Trigonal Ag2Bi2SeS3 from first principles

Ag2Bi2SeS3 was modelled from AgBiSe2 (R-3m) by replacing 75% of the Se by S in an ordered pattern.

We optimised the atoms and lattice with plane-wave PBEsol, keeping the symmetry. For comparison we relaxed it with the machine-learned potential PET-OMat-S and r2SCAN+D4.

Computing times, on virtual CPUs of a shared Intel Xeon (Granite Rapids) server
Method | k-points | One run
PBEsol | 4×4×4 | 2.1 min on 1 CPU
r2SCAN+D4 | 4×4×4 | 83 s on 1 CPU
PET-OMat-S | n/a | under 1 s on 1 CPU
One run is the wall time to compute the 16-atom cell from scratch, at fixed geometry with those k-points, plus any analysis of its bands, orbitals and charges, which differs between methods.

A machine-learned potential finds that this structure, once disturbed, distorts and gains at least 8 meV per atom. Spin-orbit coupling is left out of the properties listed below, though the crystal holds Bi. The formation energy's elemental references include the S8 molecule.

Band gap (eV): PBEsol gives 0.25, r2SCAN+D4 gives 0.67
Formation energy (eV/atom): PBEsol gives −0.260, PET-OMat-S gives −0.225, r2SCAN+D4 gives −0.364
Volume per atom (Å³): PBEsol gives 21.93, PET-OMat-S gives 23.32, r2SCAN+D4 gives 22.62
Bulk modulus (GPa): PET-OMat-S gives 57

A sample of this composition has been made, with a cell that fits Fm-3m (Wernick, 1960).

At 0 K, PET-OMat-S finds no imaginary vibration at the zone centre.

data_Ag2Bi2SeS3
_symmetry_space_group_name_H-M 'R-3m'
_symmetry_Int_Tables_number 166
_cell_length_a 8.055
_cell_length_b 8.055
_cell_length_c 18.736
_cell_angle_alpha 90
_cell_angle_beta 90
_cell_angle_gamma 120
loop_
_atom_site_label
_atom_site_fract_x
_atom_site_fract_y
_atom_site_fract_z
S1 0.1656 0.3311 0.0799
Se1 0 0 0.2607
Ag1 0 0.5 0
Ag2 0 0 0
Bi1 0 0.5 0.5
Bi2 0 0 0.5